Relaxed structures: W2MoS3Se3

Biaxial strain was applied to a sheet of W2MoS3Se3 in its plane. Positive strain is tensile. Only the atoms relaxed in the strained cells.

A sheet of W2MoS3Se3, +1% biaxial strain in its plane, relaxed in PBE (GPAW):
9
Lattice="3.2863 0 0 -1.6431 8.5203 0 0 0 16.4227" pbc="T T F"
Se 0 7.57 6.506
S 0 1.918 6.648
S 1.643 4.715 6.695
W 0 0.054 8.181
Mo 1.643 2.815 8.205
W 0 5.654 8.211
S 0 1.891 9.737
Se 1.643 4.704 9.915
Se 0 7.602 9.867

A sheet of W2MoS3Se3, +2% biaxial strain in its plane, relaxed in PBE (GPAW):
9
Lattice="3.3188 0 0 -1.6594 8.6046 0 0 0 16.4227" pbc="T T F"
Se 0 7.646 6.519
S 0 1.936 6.657
S 1.659 4.761 6.706
W 0 0.059 8.181
Mo 1.659 2.841 8.205
W 0 5.708 8.21
S 0 1.91 9.728
Se 1.659 4.751 9.904
Se 0 7.677 9.854

A sheet of W2MoS3Se3, +3% biaxial strain in its plane, relaxed in PBE (GPAW):
9
Lattice="3.3513 0 0 -1.6757 8.689 0 0 0 16.4227" pbc="T T F"
Se 0 7.722 6.532
S 0 1.954 6.665
S 1.676 4.807 6.716
W 0 0.064 8.182
Mo 1.676 2.867 8.205
W 0 5.761 8.21
S 0 1.929 9.72
Se 0 7.752 9.841
Se 1.676 4.798 9.893
